Relaxed structures: MgB2

One point defect at a time was put into MgB2: B vacancy; H interstitial; O interstitial. The perfect cell has 24 atoms. Its lattice was held, and the atoms relaxed.

A neutral B vacancy in MgB2 (P6/mmm), 24-atom cell, relaxed in LDA (VASP):
{"group": "P-6m2", "cell": {"a": 6.078, "c": 6.926}, "sites": [["B", "1b", 0, 0, 0.5], ["B", "1c", "1/3", "2/3", 0], ["B", "1d", "1/3", "2/3", 0.5], ["B", "3j", 0.0095, 0.5047, 0], ["B", "3j", 0.3925, 0.1963, 0], ["B", "3k", 0.0024, 0.5012, 0.5], ["B", "3k", 0.3318, 0.1659, 0.5], ["Mg", "2i", "2/3", "1/3", 0.2738], ["Mg", "6n", 0.1663, 0.3326, 0.2514]]}

A neutral H interstitial in MgB2 (P6/mmm), 24-atom cell, relaxed in LDA (VASP):
{"group": "Cmm2", "cell": {"a": 6.078, "b": 10.527, "c": 6.926}, "sites": [["B", "4e", 0, 0.0837, 0.2489], ["B", "4e", 0, 0.084, 0.7505], ["B", "4e", 0, 0.409, 0.2399], ["B", "4e", 0, 0.4168, 0.7458], ["B", "8f", 0.2482, 0.1669, 0.2456], ["B", "8f", 0.2499, 0.3333, 0.7476], ["H", "2b", 0, 0.5, 0.3692], ["Mg", "4d", 0.2343, 0, 0.5073], ["Mg", "4d", 0.2498, 0, 0.9967], ["Mg", "4e", 0, 0.2481, 0.9943], ["Mg", "4e", 0, 0.2504, 0.4978]]}

A neutral O interstitial in MgB2 (P6/mmm), 24-atom cell, relaxed in LDA (VASP):
{"group": "Cmm2", "cell": {"a": 6.078, "b": 10.527, "c": 6.926}, "sites": [["B", "4e", 0, 0.0828, 0.756], ["B", "4e", 0, 0.0852, 0.25], ["B", "4e", 0, 0.397, 0.7567], ["B", "4e", 0, 0.4153, 0.2475], ["B", "8f", 0.246, 0.1691, 0.7698], ["B", "8f", 0.2487, 0.3344, 0.2546], ["Mg", "4d", 0.227, 0, 0.4882], ["Mg", "4d", 0.2478, 0, 0.0067], ["Mg", "4e", 0, 0.2459, 0.5017], ["Mg", "4e", 0, 0.2486, 0.0111], ["O", "2b", 0, 0.5, 0.6168]]}
